Relaxed structures: Ba4Bi2O

Films of Ba4Bi2O with (100) faces were cut to different thicknesses. Each has the bulk's composition, and bare surfaces. Indices refer to the conventional cell of the ordered crystal (I4mm). The in-plane lattice was held at the bulk's, and all atoms relaxed.

The (100) surface of Ba4Bi2O (I4mm), 5.2 Å film, relaxed in r2SCAN:
14
Lattice="18.9362 0 0 0 5.2915 0 0 0 15.6068" pbc="T T F"
Ba 2.192 2.646 5.528
Ba 6.946 0 5.658
O 7.429 2.646 6.133
Bi 17.958 2.646 6.73
Bi 3.767 0 7.011
Ba 9.749 2.646 7.027
Ba 15.538 0 7.307
Ba 6.07 2.646 8.3
Ba 0.281 0 8.58
Bi 13.235 2.646 8.595
Bi 8.49 0 8.876
O 16.897 0 9.473
Ba 16.414 2.646 9.949
Ba 11.66 0 10.079

The (100) surface of Ba4Bi2O (I4mm), 5.2 Å film, relaxed in PBEsol:
14
Lattice="18.7022 0 0 0 5.2132 0 0 0 15.6068" pbc="T T F"
Ba 2.199 2.607 5.613
Ba 6.817 0 5.695
O 7.3 2.607 6.169
Bi 17.761 2.607 6.771
Ba 9.624 2.607 6.964
Bi 3.722 0 7.126
Ba 15.369 0 7.261
Ba 6.018 2.607 8.346
Bi 13.073 2.607 8.481
Ba 0.273 0 8.643
Bi 8.41 0 8.836
O 16.651 0 9.438
Ba 16.168 2.607 9.912
Ba 11.55 0 9.994

The (100) surface of Ba4Bi2O (I4mm), 7.8 Å film, relaxed in r2SCAN:
21
Lattice="18.9362 0 0 0 5.2915 0 0 0 18.2137" pbc="T T F"
Ba 15.713 0 6.141
Ba 6.616 0 6.343
Bi 13.222 2.646 6.54
Bi 18.244 2.646 6.539
O 7.176 2.646 6.592
Ba 2.562 2.646 6.826
Ba 9.739 2.646 6.793
Bi 3.827 0 9.107
Bi 8.989 0 9.107
Ba 12.881 0 9.107
O 15.784 0 9.107
Ba 18.449 0 9.107
Ba 6.442 2.646 9.107
Ba 15.691 2.646 9.107
Ba 2.562 2.646 11.387
Ba 9.739 2.646 11.421
O 7.176 2.646 11.622
Bi 13.222 2.646 11.673
Bi 18.244 2.646 11.675
Ba 6.616 0 11.871
Ba 15.713 0 12.073

The (100) surface of Ba4Bi2O (I4mm), 7.8 Å film, relaxed in PBEsol:
21
Lattice="18.7022 0 0 0 5.2132 0 0 0 18.2137" pbc="T T F"
Ba 15.543 0 6.248
Ba 6.498 0 6.352
O 7.059 2.607 6.619
Bi 13.057 2.607 6.635
Bi 18.038 2.607 6.576
Ba 9.57 2.607 6.807
Ba 2.581 2.607 6.863
Bi 3.765 0 9.107
Bi 8.839 0 9.107
Ba 12.668 0 9.107
O 15.651 0 9.107
Ba 18.295 0 9.107
Ba 6.331 2.607 9.107
Ba 15.541 2.607 9.107
Ba 2.581 2.607 11.351
Ba 9.57 2.607 11.407
O 7.059 2.607 11.595
Bi 13.057 2.607 11.579
Bi 18.038 2.607 11.638
Ba 6.498 0 11.862
Ba 15.543 0 11.966

The (100) surface of Ba4Bi2O (I4mm), 10.4 Å film, relaxed in r2SCAN:
28
Lattice="18.9362 0 0 0 5.2915 0 0 0 20.8205" pbc="T T F"
Ba 6.675 0 6.062
O 7.216 2.646 6.259
Ba 2.509 2.646 6.522
Ba 15.7 0 6.559
Ba 9.746 2.646 6.635
Bi 18.191 2.646 6.817
Bi 13.201 2.646 7.129
Bi 3.84 0 8.404
Bi 8.949 0 8.817
Ba 6.406 2.646 8.778
Ba 18.742 0 9.182
O 16.118 0 9.345
Ba 12.474 0 9.355
Ba 15.792 2.646 9.384
Ba 6.324 0 11.436
Ba 3.006 2.646 11.465
O 6.65 2.646 11.476
Ba 9.274 2.646 11.639
Ba 15.874 0 12.042
Bi 18.417 2.646 12.003
Bi 13.309 2.646 12.416
Bi 3.733 0 13.692
Bi 8.723 0 14.004
Ba 0.278 0 14.185
Ba 11.978 0 14.299
Ba 6.232 2.646 14.262
O 16.684 0 14.562
Ba 16.143 2.646 14.758

The (100) surface of Ba4Bi2O (I4mm), 10.4 Å film, relaxed in PBEsol:
28
Lattice="18.7022 0 0 0 5.2132 0 0 0 20.8205" pbc="T T F"
Ba 6.568 0 6.09
O 7.121 2.607 6.297
Ba 2.495 2.607 6.556
Ba 9.619 2.607 6.638
Ba 15.514 0 6.688
Bi 17.982 2.607 6.913
Bi 13.024 2.607 7.248
Bi 3.786 0 8.43
Bi 8.823 0 8.795
Ba 6.325 2.607 8.778
Ba 18.541 0 9.244
Ba 12.278 0 9.439
O 15.96 0 9.36
Ba 15.604 2.607 9.447
Ba 6.253 0 11.374
Ba 2.927 2.607 11.381
O 6.609 2.607 11.461
Ba 9.19 2.607 11.577
Ba 15.676 0 12.042
Bi 18.174 2.607 12.026
Bi 13.137 2.607 12.391
Bi 3.672 0 13.572
Bi 8.63 0 13.908
Ba 6.163 2.607 14.133
Ba 0.268 0 14.183
Ba 11.846 0 14.265
O 16.472 0 14.523
Ba 15.919 2.607 14.731

The (100) surface of Ba4Bi2O (I4mm), 13.0 Å film, relaxed in r2SCAN:
35
Lattice="18.9362 0 0 0 5.2915 0 0 0 23.4274" pbc="T T F"
Ba 15.743 0 6.153
Ba 6.601 0 6.313
O 7.138 2.646 6.542
Bi 18.299 2.646 6.517
Bi 13.202 2.646 6.589
Ba 2.618 2.646 6.803
Ba 9.708 2.646 6.775
Bi 3.813 0 8.951
Ba 12.658 0 9.048
O 15.979 0 8.985
Ba 18.643 0 9.015
Ba 6.435 2.646 9.049
Ba 15.736 2.646 8.987
Bi 8.97 0 9.059
Ba 6.451 0 11.714
Ba 15.777 0 11.714
Ba 2.845 2.646 11.714
O 6.852 2.646 11.714
Ba 9.575 2.646 11.714
Bi 13.203 2.646 11.714
Bi 18.38 2.646 11.714
Bi 8.97 0 14.369
Ba 12.658 0 14.379
O 15.979 0 14.442
Ba 18.643 0 14.412
Ba 6.435 2.646 14.379
Ba 15.736 2.646 14.441
Bi 3.813 0 14.476
Ba 2.618 2.646 16.624
Ba 9.708 2.646 16.652
Bi 13.202 2.646 16.839
O 7.138 2.646 16.885
Bi 18.299 2.646 16.911
Ba 6.601 0 17.114
Ba 15.743 0 17.275

The (100) surface of Ba4Bi2O (I4mm), 13.0 Å film, relaxed in PBEsol:
35
Lattice="18.7022 0 0 0 5.2132 0 0 0 23.4274" pbc="T T F"
Ba 15.558 0 6.266
Ba 6.498 0 6.389
O 7.048 2.607 6.607
Bi 18.079 2.607 6.595
Bi 13.043 2.607 6.683
Ba 9.575 2.607 6.82
Ba 2.603 2.607 6.878
Bi 3.759 0 9.004
O 15.81 0 9.006
Ba 15.545 2.607 9.041
Bi 8.843 0 9.089
Ba 12.476 0 9.099
Ba 18.433 0 9.062
Ba 6.345 2.607 9.087
Ba 6.359 0 11.714
Ba 15.589 0 11.714
Ba 2.817 2.607 11.714
O 6.794 2.607 11.714
Ba 9.443 2.607 11.714
Bi 13.036 2.607 11.714
Bi 18.153 2.607 11.714
Bi 8.843 0 14.339
Ba 12.476 0 14.329
Ba 6.345 2.607 14.34
Bi 3.759 0 14.424
O 15.81 0 14.421
Ba 18.433 0 14.365
Ba 15.545 2.607 14.387
Ba 2.603 2.607 16.549
Ba 9.575 2.607 16.607
Bi 13.043 2.607 16.744
O 7.048 2.607 16.821
Bi 18.079 2.607 16.833
Ba 6.498 0 17.038
Ba 15.558 0 17.161
